Computed properties of WCrCN (Cm)

WCrCN was modelled from WMoCN (Cm; itself made from WN by substitution) by replacing Mo by Cr.

Method
PBEsol: plane-wave DFT (Quantum ESPRESSO), gave the structure
SevenNet-0: machine-learned potential, relaxed for itself
RPBE: plane-wave DFT (VASP), relaxed for itself

Computing times, on virtual CPUs of a shared server
Method | k-points | One run
PBEsol (Quantum ESPRESSO) | 13×13×13 | 1.8 min on 6 CPUs
RPBE (VASP) | 13×13×13 | not given
r2SCAN (VASP) | 13×13×13 | not given
SevenNet-0 | n/a | under 1 s on 1 CPU
One run is the wall time to compute the 4-atom cell from scratch, at fixed geometry with those k-points, plus any analysis of its bands, orbitals and charges, which differs between methods.

The properties listed below are for a state with no moment on Cr. The formation energy's elemental references include diamond-cubic C. The Fermi velocity is from interpolated bands, which at times puts it 10 to 20% too low. The density of states is a broadened average over interpolated bands, and can be 20% or more from the value at the Fermi level itself.

Properties
Property | PBEsol | SevenNet-0 | RPBE
Formation energy (eV/atom) | −0.409 | −0.149 | −0.190
Volume per atom (Å³) | 9.15 | 9.40 | 9.54
Bulk modulus (GPa) | n/a | 307 | n/a
Density of states at E_F (states/eV per atom) | 0.45 | n/a | 0.49
Mean Fermi velocity (10⁵ m/s) | 3.4 | n/a | 3.1

It has no band gap in PBEsol, and the states at the Fermi level are mainly Cr d.

Stability
At 0 K, SevenNet-0 finds no imaginary vibration in a supercell of 64 atoms.

Structure
{"space_group": "Cm (No. 8)", "abc_angstrom": [7.204, 2.81, 4.811], "angles": [90, 131.31, 90], "sites": [["C", "2a", 0.497, 0, 0.8336], ["N", "2a", 0.9999, 0, 0.3296], ["Cr", "2a", 0.7523, 0, 0.7544], ["W", "2a", 0.2508, 0, 0.2492]]}